Relaxed structures: C3H6N8

Biaxial strain was applied to C3H6N8 in the (001) plane. Positive strain is tensile. The atoms and the rest of the lattice relaxed, so that the only stress is the imposed one.

C3H6N8 (P-1), relaxed in r2SCAN+D4:
{"group": "P-1", "cell": {"a": 6.14, "b": 7.002, "c": 7.869, "alpha": 77.94, "beta": 68.78, "gamma": 64.61}, "sites": [["C", "2i", 0.0249, 0.1667, 0.7538], ["C", "2i", 0.2342, 0.2928, 0.288], ["C", "2i", 0.3221, 0.248, 0.5449], ["H", "2i", 0.1769, 0.2907, 0.048], ["H", "2i", 0.2045, 0.9538, 0.0424], ["H", "2i", 0.2402, 0.7448, 0.6922], ["H", "2i", 0.2862, 0.873, 0.241], ["H", "2i", 0.4273, 0.4961, 0.7131], ["H", "2i", 0.4345, 0.3417, 0.0313], ["N", "2i", 0.0466, 0.2459, 0.4122], ["N", "2i", 0.1086, 0.2184, 0.5714], ["N", "2i", 0.1887, 0.161, 0.83], ["N", "2i", 0.1955, 0.8598, 0.1612], ["N", "2i", 0.265, 0.3363, 0.1098], ["N", "2i", 0.3846, 0.2137, 0.6936], ["N", "2i", 0.3897, 0.6467, 0.7379], ["N", "2i", 0.4026, 0.3017, 0.3624]]}

C3H6N8 (P-1), -1% biaxial strain in the (001) plane, relaxed in r2SCAN+D3(BJ):
{"group": "P-1", "cell": {"a": 6.071, "b": 6.922, "c": 7.909, "alpha": 77.66, "beta": 68.86, "gamma": 64.52}, "sites": [["C", "2i", 0.0242, 0.1666, 0.7539], ["C", "2i", 0.2323, 0.2922, 0.2889], ["C", "2i", 0.3243, 0.2473, 0.5435], ["H", "2i", 0.1722, 0.2906, 0.0504], ["H", "2i", 0.2071, 0.9538, 0.0408], ["H", "2i", 0.2363, 0.745, 0.6912], ["H", "2i", 0.2929, 0.8714, 0.2383], ["H", "2i", 0.4243, 0.4942, 0.7167], ["H", "2i", 0.4324, 0.343, 0.0331], ["N", "2i", 0.0435, 0.2446, 0.4138], ["N", "2i", 0.1083, 0.2168, 0.5716], ["N", "2i", 0.1908, 0.1618, 0.8284], ["N", "2i", 0.1984, 0.8596, 0.16], ["N", "2i", 0.2616, 0.3365, 0.1116], ["N", "2i", 0.3858, 0.6473, 0.7398], ["N", "2i", 0.3885, 0.214, 0.6911], ["N", "2i", 0.4036, 0.3015, 0.3616]]}

C3H6N8 (P-1), -1% biaxial strain in the (001) plane, relaxed in rVV10:
{"group": "P-1", "cell": {"a": 6.081, "b": 6.951, "c": 7.955, "alpha": 77.98, "beta": 68.86, "gamma": 64.84}, "sites": [["C", "2i", 0.022, 0.1664, 0.7553], ["C", "2i", 0.2314, 0.2933, 0.2892], ["C", "2i", 0.3245, 0.2468, 0.544], ["H", "2i", 0.17, 0.2925, 0.0504], ["H", "2i", 0.2097, 0.9557, 0.0395], ["H", "2i", 0.2349, 0.7409, 0.6877], ["H", "2i", 0.2987, 0.8701, 0.2363], ["H", "2i", 0.4235, 0.4916, 0.7172], ["H", "2i", 0.4333, 0.3429, 0.0326], ["N", "2i", 0.0411, 0.2451, 0.4141], ["N", "2i", 0.1067, 0.2165, 0.5726], ["N", "2i", 0.1902, 0.1616, 0.8298], ["N", "2i", 0.2024, 0.8594, 0.1578], ["N", "2i", 0.2595, 0.3397, 0.1119], ["N", "2i", 0.3829, 0.6464, 0.7394], ["N", "2i", 0.3899, 0.2135, 0.6916], ["N", "2i", 0.4043, 0.3017, 0.3621]]}

C3H6N8 (P-1), -1% biaxial strain in the (001) plane, relaxed in r2SCAN+D4:
{"group": "P-1", "cell": {"a": 6.078, "b": 6.935, "c": 7.91, "alpha": 77.55, "beta": 68.92, "gamma": 64.6}, "sites": [["C", "2i", 0.0247, 0.1666, 0.7533], ["C", "2i", 0.2327, 0.2919, 0.2886], ["C", "2i", 0.3242, 0.2473, 0.5433], ["H", "2i", 0.1732, 0.2902, 0.05], ["H", "2i", 0.2065, 0.9536, 0.0413], ["H", "2i", 0.2363, 0.7457, 0.6923], ["H", "2i", 0.2922, 0.8712, 0.239], ["H", "2i", 0.4237, 0.4949, 0.7163], ["H", "2i", 0.4327, 0.3428, 0.033], ["N", "2i", 0.0441, 0.2445, 0.4132], ["N", "2i", 0.1086, 0.2169, 0.5711], ["N", "2i", 0.191, 0.1617, 0.828], ["N", "2i", 0.1974, 0.8599, 0.1607], ["N", "2i", 0.2625, 0.3358, 0.1113], ["N", "2i", 0.3863, 0.6472, 0.7398], ["N", "2i", 0.3883, 0.214, 0.691], ["N", "2i", 0.4038, 0.3013, 0.3614]]}

C3H6N8 (P-1), +1% biaxial strain in the (001) plane, relaxed in r2SCAN+D3(BJ):
{"group": "P-1", "cell": {"a": 6.194, "b": 7.062, "c": 7.833, "alpha": 78.32, "beta": 68.59, "gamma": 64.53}, "sites": [["C", "2i", 0.0251, 0.1669, 0.7546], ["C", "2i", 0.2362, 0.2933, 0.2872], ["C", "2i", 0.3207, 0.2484, 0.5464], ["H", "2i", 0.18, 0.2917, 0.0463], ["H", "2i", 0.2024, 0.9542, 0.0433], ["H", "2i", 0.2436, 0.7431, 0.6898], ["H", "2i", 0.2798, 0.8754, 0.2429], ["H", "2i", 0.4308, 0.4968, 0.7114], ["H", "2i", 0.4371, 0.3403, 0.0294], ["N", "2i", 0.0493, 0.2467, 0.4112], ["N", "2i", 0.1093, 0.2192, 0.5718], ["N", "2i", 0.1865, 0.161, 0.832], ["N", "2i", 0.194, 0.8594, 0.1612], ["N", "2i", 0.2675, 0.337, 0.1084], ["N", "2i", 0.3816, 0.2138, 0.6961], ["N", "2i", 0.3913, 0.647, 0.7363], ["N", "2i", 0.4021, 0.3017, 0.3632]]}

C3H6N8 (P-1), +1% biaxial strain in the (001) plane, relaxed in rVV10:
{"group": "P-1", "cell": {"a": 6.204, "b": 7.092, "c": 7.88, "alpha": 78.42, "beta": 68.66, "gamma": 64.85}, "sites": [["C", "2i", 0.0233, 0.1674, 0.7556], ["C", "2i", 0.2365, 0.2945, 0.2869], ["C", "2i", 0.3217, 0.2482, 0.5464], ["H", "2i", 0.1792, 0.2935, 0.0457], ["H", "2i", 0.2047, 0.9558, 0.0425], ["H", "2i", 0.2407, 0.7402, 0.6863], ["H", "2i", 0.2863, 0.8725, 0.2413], ["H", "2i", 0.4274, 0.4951, 0.7126], ["H", "2i", 0.4394, 0.34, 0.0282], ["N", "2i", 0.0478, 0.2477, 0.4108], ["N", "2i", 0.1084, 0.2193, 0.5723], ["N", "2i", 0.1862, 0.1612, 0.8332], ["N", "2i", 0.1975, 0.8586, 0.1596], ["N", "2i", 0.267, 0.34, 0.1078], ["N", "2i", 0.3836, 0.2134, 0.6963], ["N", "2i", 0.3869, 0.6465, 0.7362], ["N", "2i", 0.404, 0.3019, 0.3632]]}

C3H6N8 (P-1), +1% biaxial strain in the (001) plane, relaxed in r2SCAN+D4:
{"group": "P-1", "cell": {"a": 6.201, "b": 7.075, "c": 7.834, "alpha": 78.25, "beta": 68.63, "gamma": 64.6}, "sites": [["C", "2i", 0.0253, 0.167, 0.7543], ["C", "2i", 0.2362, 0.2931, 0.2873], ["C", "2i", 0.3203, 0.2486, 0.5464], ["H", "2i", 0.1808, 0.2911, 0.0463], ["H", "2i", 0.2019, 0.9541, 0.0437], ["H", "2i", 0.244, 0.7436, 0.6907], ["H", "2i", 0.2793, 0.8753, 0.2434], ["H", "2i", 0.4307, 0.4974, 0.711], ["H", "2i", 0.437, 0.3401, 0.0297], ["N", "2i", 0.0496, 0.2466, 0.411], ["N", "2i", 0.1093, 0.2193, 0.5715], ["N", "2i", 0.1863, 0.1611, 0.8319], ["N", "2i", 0.1933, 0.8597, 0.1618], ["N", "2i", 0.2679, 0.3364, 0.1084], ["N", "2i", 0.3809, 0.2139, 0.6961], ["N", "2i", 0.3922, 0.6469, 0.736], ["N", "2i", 0.4018, 0.3017, 0.3633]]}

C3H6N8 (P-1), +2% biaxial strain in the (001) plane, relaxed in r2SCAN+D3(BJ):
{"group": "P-1", "cell": {"a": 6.255, "b": 7.132, "c": 7.8, "alpha": 78.63, "beta": 68.35, "gamma": 64.53}, "sites": [["C", "2i", 0.0257, 0.167, 0.755], ["C", "2i", 0.2376, 0.2942, 0.2866], ["C", "2i", 0.3191, 0.2488, 0.5475], ["H", "2i", 0.1834, 0.2925, 0.0447], ["H", "2i", 0.2004, 0.9544, 0.0443], ["H", "2i", 0.2462, 0.7438, 0.6921], ["H", "2i", 0.2731, 0.8777, 0.2452], ["H", "2i", 0.4328, 0.499, 0.7079], ["H", "2i", 0.4383, 0.3401, 0.0275], ["N", "2i", 0.0517, 0.2479, 0.4104], ["N", "2i", 0.1099, 0.2201, 0.572], ["N", "2i", 0.1846, 0.1604, 0.8336], ["N", "2i", 0.1917, 0.8598, 0.1617], ["N", "2i", 0.2694, 0.3381, 0.107], ["N", "2i", 0.3785, 0.2136, 0.698], ["N", "2i", 0.3941, 0.6466, 0.7354], ["N", "2i", 0.4013, 0.3019, 0.3636]]}

C3H6N8 (P-1), +2% biaxial strain in the (001) plane, relaxed in rVV10:
{"group": "P-1", "cell": {"a": 6.265, "b": 7.162, "c": 7.846, "alpha": 78.76, "beta": 68.43, "gamma": 64.85}, "sites": [["C", "2i", 0.0241, 0.1675, 0.7559], ["C", "2i", 0.2383, 0.2954, 0.2863], ["C", "2i", 0.3204, 0.2487, 0.5476], ["H", "2i", 0.1828, 0.2942, 0.0442], ["H", "2i", 0.2022, 0.9561, 0.0438], ["H", "2i", 0.2435, 0.7401, 0.687], ["H", "2i", 0.2795, 0.8746, 0.2436], ["H", "2i", 0.4296, 0.4967, 0.7097], ["H", "2i", 0.4414, 0.3391, 0.0264], ["N", "2i", 0.0506, 0.2491, 0.4099], ["N", "2i", 0.1091, 0.2206, 0.5725], ["N", "2i", 0.1845, 0.1607, 0.8349], ["N", "2i", 0.195, 0.8589, 0.1602], ["N", "2i", 0.2696, 0.3408, 0.1064], ["N", "2i", 0.3808, 0.2132, 0.6983], ["N", "2i", 0.3892, 0.6463, 0.735], ["N", "2i", 0.4034, 0.3023, 0.3638]]}

C3H6N8 (P-1), +2% biaxial strain in the (001) plane, relaxed in r2SCAN+D4:
{"group": "P-1", "cell": {"a": 6.263, "b": 7.146, "c": 7.802, "alpha": 78.56, "beta": 68.39, "gamma": 64.6}, "sites": [["C", "2i", 0.0258, 0.1671, 0.7547], ["C", "2i", 0.2378, 0.2939, 0.2867], ["C", "2i", 0.3187, 0.249, 0.5476], ["H", "2i", 0.1842, 0.292, 0.0447], ["H", "2i", 0.1998, 0.9544, 0.0447], ["H", "2i", 0.2468, 0.7439, 0.6923], ["H", "2i", 0.2725, 0.8777, 0.2456], ["H", "2i", 0.4327, 0.4994, 0.7079], ["H", "2i", 0.4387, 0.3396, 0.0278], ["N", "2i", 0.0521, 0.2478, 0.4102], ["N", "2i", 0.1099, 0.2203, 0.5718], ["N", "2i", 0.1844, 0.1606, 0.8335], ["N", "2i", 0.191, 0.86, 0.1622], ["N", "2i", 0.2702, 0.3373, 0.107], ["N", "2i", 0.3778, 0.2138, 0.6981], ["N", "2i", 0.3948, 0.6467, 0.7351], ["N", "2i", 0.4011, 0.302, 0.3638]]}

C3H6N8 (P-1), +2% biaxial strain in the (001) plane, other dimensions held, relaxed in r2SCAN+D3(BJ):
{"group": "P-1", "cell": {"a": 6.255, "b": 7.132, "c": 7.889, "alpha": 77.91, "beta": 68.3, "gamma": 64.53}, "sites": [["C", "2i", 0.0273, 0.1686, 0.755], ["C", "2i", 0.2428, 0.2909, 0.2889], ["C", "2i", 0.3218, 0.2495, 0.5479], ["H", "2i", 0.1879, 0.2897, 0.0497], ["H", "2i", 0.1973, 0.9559, 0.0457], ["H", "2i", 0.2425, 0.7455, 0.6877], ["H", "2i", 0.2719, 0.8763, 0.2443], ["H", "2i", 0.4262, 0.5011, 0.7113], ["H", "2i", 0.4457, 0.334, 0.0314], ["N", "2i", 0.0562, 0.2454, 0.4123], ["N", "2i", 0.1126, 0.2201, 0.5728], ["N", "2i", 0.1849, 0.1644, 0.8329], ["N", "2i", 0.1897, 0.8596, 0.162], ["N", "2i", 0.2765, 0.3328, 0.1104], ["N", "2i", 0.3796, 0.2165, 0.6976], ["N", "2i", 0.3881, 0.6499, 0.7342], ["N", "2i", 0.4057, 0.3002, 0.3649]]}

C3H6N8 (P-1), +2% biaxial strain in the (001) plane, other dimensions held, relaxed in rVV10:
{"group": "P-1", "cell": {"a": 6.265, "b": 7.162, "c": 7.936, "alpha": 78.08, "beta": 68.39, "gamma": 64.85}, "sites": [["C", "2i", 0.0249, 0.1691, 0.7562], ["C", "2i", 0.2427, 0.2917, 0.289], ["C", "2i", 0.322, 0.2495, 0.5485], ["H", "2i", 0.1865, 0.291, 0.0494], ["H", "2i", 0.1997, 0.9579, 0.0449], ["H", "2i", 0.2404, 0.7422, 0.6833], ["H", "2i", 0.2794, 0.8731, 0.2422], ["H", "2i", 0.4242, 0.499, 0.7118], ["H", "2i", 0.4479, 0.3327, 0.0307], ["N", "2i", 0.0542, 0.2463, 0.4122], ["N", "2i", 0.1108, 0.2206, 0.5737], ["N", "2i", 0.1841, 0.1645, 0.8344], ["N", "2i", 0.1937, 0.8589, 0.16], ["N", "2i", 0.276, 0.3347, 0.1102], ["N", "2i", 0.381, 0.2161, 0.6982], ["N", "2i", 0.3846, 0.6493, 0.7334], ["N", "2i", 0.4069, 0.3003, 0.3655]]}

C3H6N8 (P-1), +2% biaxial strain in the (001) plane, other dimensions held, relaxed in r2SCAN+D4:
{"group": "P-1", "cell": {"a": 6.263, "b": 7.146, "c": 7.89, "alpha": 77.78, "beta": 68.37, "gamma": 64.6}, "sites": [["C", "2i", 0.0273, 0.1687, 0.7545], ["C", "2i", 0.243, 0.2904, 0.2888], ["C", "2i", 0.3212, 0.2496, 0.5479], ["H", "2i", 0.1885, 0.2892, 0.0494], ["H", "2i", 0.197, 0.9558, 0.046], ["H", "2i", 0.243, 0.7461, 0.6885], ["H", "2i", 0.2716, 0.8761, 0.2448], ["H", "2i", 0.4262, 0.5017, 0.7107], ["H", "2i", 0.4458, 0.3336, 0.0315], ["N", "2i", 0.0565, 0.2451, 0.4119], ["N", "2i", 0.1125, 0.2202, 0.5724], ["N", "2i", 0.1844, 0.1646, 0.8327], ["N", "2i", 0.1891, 0.8597, 0.1626], ["N", "2i", 0.2772, 0.3317, 0.1101], ["N", "2i", 0.3787, 0.2167, 0.6977], ["N", "2i", 0.3892, 0.6497, 0.7339], ["N", "2i", 0.4054, 0.3002, 0.3649]]}
